Relaxed structures from a DFT study of Sb on P's site in InP (F-43m); neutral

They can include metastable forms, forms that only their symmetry keeps from distorting, and reference structures, such as a clean host or a free molecule. Many lattices were held, and may come from another functional.

A supercell with the defect (32 In, 31 P and 1 Sb atoms), relaxed in r2SCAN:
64
Lattice="0 11.8937 0 -11.8937 0 0 0 0 11.8937" pbc="T T T"
In -5.944 0 0.001
In -2.979 2.973 0.001
In -0.001 5.95 0.001
In -8.922 8.915 0.002
Sb -10.404 1.48 1.488
P -4.459 1.488 1.486
P -7.399 4.495 1.489
P -1.519 4.495 1.482
P -10.406 7.435 1.486
P -4.459 7.433 1.485
P -7.396 10.372 1.482
P -1.521 10.373 1.489
In -2.979 0 2.974
In -5.944 2.973 2.974
In -8.922 5.95 2.974
In -2.991 5.963 2.981
In -5.929 8.901 2.981
In -0.001 8.916 2.974
In -0.102 3.073 3.075
In -8.814 11.786 3.081
P -7.397 1.491 4.495
P -1.52 1.485 4.493
P -10.403 4.495 4.493
P -4.461 4.464 4.461
P -7.43 7.433 4.461
P -1.488 7.437 4.461
P -10.409 10.372 4.495
P -4.457 10.406 4.461
In -5.947 5.947 5.948
In -2.975 8.92 5.948
In -0.001 0 5.952
In -8.922 2.973 5.952
In -2.992 2.979 5.965
In -0.007 5.963 5.965
In -8.915 8.901 5.967
In -5.929 11.887 5.966
P -10.406 1.489 7.432
P -4.459 1.488 7.433
P -7.43 4.464 7.431
P -1.488 4.464 7.434
P -10.406 7.433 7.433
P -4.459 7.436 7.433
P -7.431 10.406 7.434
P -1.488 10.406 7.43
In -8.922 0 8.917
In -5.931 2.979 8.904
In -0.001 2.973 8.917
In -2.975 5.947 8.921
In -8.915 5.963 8.905
In -5.948 8.92 8.921
In -0.007 8.901 8.903
In -2.992 11.887 8.904
P -7.398 1.485 10.372
P -1.52 1.491 10.371
P -10.409 4.495 10.373
P -4.457 4.464 10.403
P -7.431 7.437 10.404
P -1.488 7.433 10.404
P -10.403 10.373 10.37
P -4.461 10.406 10.404
In -8.821 3.073 11.794
In -0.105 11.788 11.791
In -5.931 5.963 11.888
In -2.993 8.901 11.888

A supercell with the defect (108 In, 107 P and 1 Sb atoms), relaxed in r2SCAN:
216
Lattice="0 17.8406 0 -17.8406 0 0 0 0 17.8406" pbc="T T T"
In -11.888 0.002 0.002
In -2.979 2.971 0.002
In -17.839 5.953 0.002
In -14.869 14.861 0.002
Sb -16.354 1.487 1.487
P -10.402 1.487 1.487
P -4.466 1.487 1.487
P -13.34 4.501 1.488
P -7.434 4.462 1.487
P -1.528 4.501 1.485
P -16.354 7.439 1.487
P -10.389 7.452 1.493
P -4.479 7.452 1.481
P -13.379 10.407 1.487
P -7.434 10.407 1.487
P -1.488 10.407 1.487
P -16.354 13.375 1.487
P -10.389 13.362 1.481
P -4.479 13.362 1.493
P -13.34 16.313 1.485
P -1.528 16.313 1.488
P -7.434 16.352 1.487
In -2.979 0.002 2.971
In -11.888 2.971 2.971
In -5.949 2.977 2.977
In -8.917 5.949 2.977
In -14.869 5.953 2.971
In -3.004 5.977 2.976
In -11.892 8.924 2.977
In -5.955 8.928 2.978
In -0.003 8.922 2.977
In -14.864 11.892 2.977
In -8.913 11.886 2.978
In -2.975 11.89 2.977
In -11.863 14.837 2.976
In -17.839 14.861 2.971
In -5.95 14.865 2.977
In -8.919 17.837 2.977
In -0.108 3.081 3.081
In -14.759 17.733 3.081
P -13.34 1.488 4.501
P -7.434 1.487 4.462
P -1.528 1.485 4.501
P -16.353 4.501 4.501
P -10.405 4.461 4.461
P -4.465 4.465 4.465
P -13.379 7.436 4.461
P -7.434 7.436 4.464
P -1.492 7.439 4.465
P -16.354 10.407 4.462
P -10.404 10.407 4.464
P -4.463 10.407 4.464
P -13.376 13.375 4.465
P -7.433 13.378 4.464
P -1.488 13.378 4.461
P -16.355 16.313 4.501
P -10.402 16.349 4.465
P -4.463 16.353 4.461
In -8.917 2.977 5.949
In -11.894 5.947 5.947
In -14.864 8.924 5.949
In -0.003 11.89 5.949
In -2.973 14.867 5.947
In -5.95 17.838 5.949
In -17.839 0.002 5.953
In -14.869 2.971 5.953
In -3.004 2.976 5.977
In -5.95 5.951 5.951
In -0.003 5.977 5.977
In -8.921 8.92 5.95
In -2.977 8.924 5.951
In -11.89 11.89 5.951
In -5.947 11.894 5.95
In -14.864 14.837 5.977
In -8.917 14.863 5.951
In -11.863 17.838 5.977
P -16.354 1.487 7.439
P -13.379 4.461 7.436
P -7.434 4.464 7.436
P -1.492 4.465 7.439
P -10.407 7.433 7.433
P -4.462 7.436 7.436
P -13.377 10.407 7.436
P -7.434 10.407 7.435
P -1.49 10.407 7.436
P -10.405 13.378 7.436
P -4.46 13.381 7.433
P -13.376 16.349 7.439
P -7.433 16.35 7.436
P -1.488 16.353 7.436
P -10.389 1.493 7.452
P -4.479 1.481 7.452
P -16.348 7.452 7.452
P -16.36 13.362 7.452
In -11.892 2.977 8.924
In -5.955 2.977 8.928
In -0.003 2.977 8.922
In -14.864 5.949 8.924
In -8.921 5.95 8.92
In -2.977 5.951 8.924
In -11.89 8.92 8.92
In -5.948 8.922 8.922
In -0.004 8.928 8.928
In -14.863 11.886 8.928
In -8.919 11.893 8.922
In -2.977 11.894 8.92
In -11.89 14.863 8.924
In -5.947 14.864 8.92
In -0.003 14.865 8.924
In -14.864 17.837 8.922
In -8.913 17.837 8.928
In -2.975 17.838 8.924
P -13.379 1.487 10.407
P -7.434 1.487 10.407
P -1.488 1.487 10.407
P -16.354 4.462 10.407
P -10.404 4.464 10.407
P -4.463 4.464 10.407
P -13.377 7.436 10.407
P -7.434 7.435 10.407
P -1.49 7.436 10.407
P -16.354 10.407 10.407
P -10.406 10.407 10.407
P -4.462 10.407 10.407
P -13.377 13.378 10.407
P -7.434 13.379 10.407
P -1.49 13.378 10.407
P -16.354 16.352 10.407
P -10.404 16.35 10.407
P -4.463 16.35 10.407
In -14.864 2.977 11.892
In -8.913 2.977 11.886
In -2.975 2.977 11.89
In -0.003 5.949 11.89
In -11.89 5.951 11.89
In -5.947 5.95 11.894
In -14.863 8.928 11.886
In -8.919 8.922 11.893
In -2.977 8.92 11.894
In -11.89 11.894 11.894
In -5.948 11.893 11.893
In -0.004 11.886 11.886
In -14.864 14.865 11.89
In -8.921 14.864 11.894
In -2.977 14.863 11.89
In -11.892 17.838 11.89
In -5.955 17.837 11.886
In -0.003 17.837 11.892
P -16.354 1.487 13.375
P -10.389 1.481 13.362
P -4.479 1.493 13.362
P -13.376 4.465 13.375
P -7.433 4.464 13.378
P -1.488 4.461 13.378
P -10.405 7.436 13.378
P -4.46 7.433 13.381
P -16.36 7.452 13.362
P -13.377 10.407 13.378
P -7.434 10.407 13.379
P -1.49 10.407 13.378
P -16.348 13.362 13.362
P -10.407 13.381 13.381
P -4.462 13.378 13.378
P -1.492 16.349 13.375
P -13.379 16.353 13.378
P -7.434 16.35 13.378
In -11.863 2.976 14.837
In -14.864 5.977 14.837
In -0.003 14.837 14.837
In -3.004 17.838 14.837
In -14.869 0.002 14.861
In -17.839 2.971 14.861
In -5.95 2.977 14.865
In -2.973 5.947 14.867
In -8.917 5.951 14.863
In -11.89 8.924 14.863
In -5.947 8.92 14.864
In -0.003 8.924 14.865
In -14.864 11.89 14.865
In -8.921 11.894 14.864
In -2.977 11.89 14.863
In -11.894 14.867 14.867
In -5.95 14.863 14.863
In -8.917 17.838 14.865
P -13.34 1.485 16.313
P -1.528 1.488 16.313
P -16.355 4.501 16.313
P -10.402 4.465 16.349
P -13.376 7.439 16.349
P -1.492 13.375 16.349
P -16.353 16.313 16.313
P -4.465 16.349 16.349
P -7.434 1.487 16.352
P -4.463 4.461 16.353
P -7.433 7.436 16.35
P -1.488 7.436 16.353
P -16.354 10.407 16.352
P -10.404 10.407 16.35
P -4.463 10.407 16.35
P -13.379 13.378 16.353
P -7.434 13.378 16.35
P -10.405 16.353 16.353
In -14.759 3.081 17.733
In -0.108 17.733 17.733
In -8.919 2.977 17.837
In -5.95 5.949 17.838
In -11.863 5.977 17.838
In -14.864 8.922 17.837
In -8.913 8.928 17.837
In -2.975 8.924 17.838
In -11.892 11.89 17.838
In -5.955 11.886 17.837
In -0.003 11.892 17.837
In -3.004 14.837 17.838
In -8.917 14.865 17.838
In -5.949 17.837 17.837

A supercell with the defect (32 In, 31 P and 1 Sb atoms), relaxed in HSE06 with r2SCAN's correction to the forces for the k-mesh:
64
Lattice="0 11.8446 0 -11.8446 0 0 0 0 11.8446" pbc="T T T"
In -5.919 0 0.001
In -2.966 2.96 0.001
In 0 5.925 0.002
In -8.885 8.878 0.001
Sb -10.365 1.48 1.482
P -4.441 1.481 1.48
P -7.37 4.475 1.482
P -1.512 4.474 1.477
P -10.363 7.403 1.48
P -4.441 7.403 1.479
P -7.369 10.332 1.476
P -1.514 10.331 1.483
In -2.966 -0.001 2.962
In -5.919 2.96 2.961
In -8.884 5.925 2.962
In -2.978 5.937 2.967
In -5.907 8.866 2.966
In 0 8.878 2.962
In -0.102 3.057 3.063
In -8.785 11.744 3.062
P -4.442 4.445 4.443
P -7.399 7.402 4.442
P -1.482 7.405 4.443
P -4.44 10.362 4.443
P -7.369 1.485 4.474
P -1.514 1.477 4.475
P -10.36 4.474 4.473
P -10.366 10.332 4.474
In 0 -0.001 5.928
In -8.885 2.96 5.928
In -2.979 2.966 5.94
In -5.922 5.922 5.923
In -0.006 5.937 5.939
In -8.878 8.866 5.939
In -2.962 8.883 5.923
In -5.907 11.839 5.939
P -10.363 1.481 7.402
P -4.441 1.481 7.403
P -7.399 4.446 7.4
P -1.481 4.445 7.404
P -10.363 7.403 7.402
P -4.44 7.404 7.402
P -7.4 10.363 7.403
P -1.482 10.363 7.401
In -8.884 -0.001 8.881
In -5.907 2.966 8.868
In 0 2.96 8.881
In -8.879 5.938 8.868
In -2.961 5.922 8.884
In -5.922 8.883 8.883
In -0.005 8.867 8.868
In -2.978 11.839 8.868
P -7.37 1.479 10.331
P -1.512 1.485 10.331
P -10.366 4.475 10.331
P -10.36 10.332 10.331
P -4.439 4.445 10.36
P -7.399 7.406 10.36
P -1.481 7.402 10.361
P -4.442 10.363 10.361
In -8.787 3.058 11.748
In -0.102 11.743 11.748
In -5.907 5.937 11.839
In -2.979 8.865 11.839

A supercell with the defect (32 In, 31 P and 1 Sb atoms), relaxed in PBEsol with r2SCAN's correction to the forces for the k-mesh:
64
Lattice="0 11.8636 0 -11.8636 0 0 0 0 11.8636" pbc="T T T"
In -5.93 -0.001 0.001
In -2.972 2.964 0.002
In 0 5.933 0.001
In -8.9 8.891 0.002
Sb -10.381 1.483 1.484
P -4.45 1.483 1.483
P -7.379 4.484 1.484
P -1.516 4.483 1.478
P -10.38 7.413 1.482
P -4.448 7.415 1.482
P -7.38 10.347 1.478
P -1.517 10.346 1.487
In -2.971 0 2.966
In -5.93 2.965 2.966
In -8.898 5.932 2.966
In -2.984 5.948 2.972
In -5.915 8.88 2.972
In 0.001 8.892 2.966
In -0.106 3.067 3.072
In -8.796 11.759 3.071
P -4.449 4.452 4.449
P -7.412 7.414 4.449
P -1.483 7.417 4.449
P -4.446 10.38 4.449
P -7.38 1.488 4.483
P -1.517 1.479 4.483
P -10.376 4.483 4.482
P -10.384 10.347 4.482
In 0 0 5.937
In -8.9 2.964 5.939
In -5.932 5.932 5.932
In -0.006 5.948 5.95
In -8.892 8.879 5.95
In -2.966 8.897 5.932
In -5.915 11.857 5.949
In -2.984 2.971 5.951
P -10.38 1.483 7.416
P -4.448 1.484 7.414
P -7.411 4.452 7.411
P -1.483 4.452 7.415
P -10.379 7.415 7.414
P -4.447 7.416 7.413
P -7.412 10.381 7.415
P -1.484 10.379 7.412
In -8.899 -0.001 8.897
In -5.916 2.972 8.882
In 0 2.965 8.897
In -8.891 5.948 8.881
In -2.966 5.932 8.898
In -5.931 8.899 8.897
In -0.006 8.88 8.881
In -2.983 11.857 8.881
P -7.38 1.481 10.346
P -1.516 1.488 10.347
P -10.382 4.484 10.345
P -10.376 10.347 10.347
P -4.445 4.452 10.377
P -7.41 7.419 10.376
P -1.483 7.414 10.378
P -4.449 10.38 10.378
In -8.797 3.066 11.763
In -0.105 11.758 11.763
In -5.915 5.948 11.857
In -2.984 8.879 11.858
